Computed properties of NaMgAsI6 (P312)

This crystal was derived from KMgBiI6 (P312) by replacing K by Na, then replacing Bi by As.

We optimised the atoms and lattice with plane-wave PBEsol in VASP, keeping the symmetry. We then ran the hybrid HSE06 (VASP) and MN15-L (VASP) on the result. For comparison we relaxed it with the machine-learned potential SevenNet-l3i5+D3(BJ).

Computing times, on virtual CPUs of a shared Intel Xeon server
Method | k-points | One run
PBEsol (VASP) | 4×4×4 | 1.8 min on 1 CPU
MN15-L (VASP) | 4×4×4 | 14 min on 2 CPUs
HSE06 (VASP) | 2×2×2 | 76 s on 4 CPUs
DD-r2SCANH (VASP) | 2×2×2 | 66 s on 4 CPUs
SevenNet-l3i5+D3(BJ) | n/a | under 1 s on 1 CPU
One run is the wall time to compute the 9-atom cell from scratch, at fixed geometry with those k-points, plus any analysis of its bands, orbitals and charges, which differs between methods. One run of DD-r2SCANH (VASP) leaves out the run for its permittivity.

Spin-orbit coupling is left out of the properties listed below, though the crystal holds I. The formation energy's elemental references include the I2 molecule. MN15-L is a nonseparable meta-GGA of the Minnesota family, fitted mostly to molecules. MN15-L typically makes a semiconductor's gap 0.5 eV too narrow.

data_NaMgAsI6
_symmetry_space_group_name_H-M 'P312'
_symmetry_Int_Tables_number 149
_cell_length_a 7.299
_cell_length_b 7.299
_cell_length_c 7.01
_cell_angle_alpha 90
_cell_angle_beta 90
_cell_angle_gamma 120
loop_
_atom_site_label
_atom_site_fract_x
_atom_site_fract_y
_atom_site_fract_z
Mg1 0.6667 0.3333 0.5
Na1 0 0 0
I1 0.0031 0.3614 0.2635
As1 0.3333 0.6667 0.5

Na has 6 I at 3.21 Å; Mg has 6 I at 2.88 Å; As has 6 I at 2.86 Å.

Property | Method and value
Band gap (eV) | PBEsol gives 2.25, HSE06 gives 3.01, MN15-L gives 2.53
Formation energy (eV/atom) | PBEsol gives −0.895, SevenNet-l3i5+D3(BJ) gives −0.978
Volume per atom (Å³) | PBEsol gives 35.93, SevenNet-l3i5+D3(BJ) gives 35.14
Mean static permittivity | PBEsol gives 12.5
Bulk modulus (GPa) | PBEsol gives 16, SevenNet-l3i5+D3(BJ) gives 22
Harmonic-mean electron mass (m_e) | MN15-L gives 0.680
Harmonic-mean hole mass (m_e) | MN15-L gives 1.26
Long-wavelength refractive index | PBEsol gives 2.37

In PBEsol the gap is nearly direct; the valence edge is mainly I p; the conduction edge is mainly As p and I p.

At 0 K, PBEsol finds no imaginary vibration at the zone centre.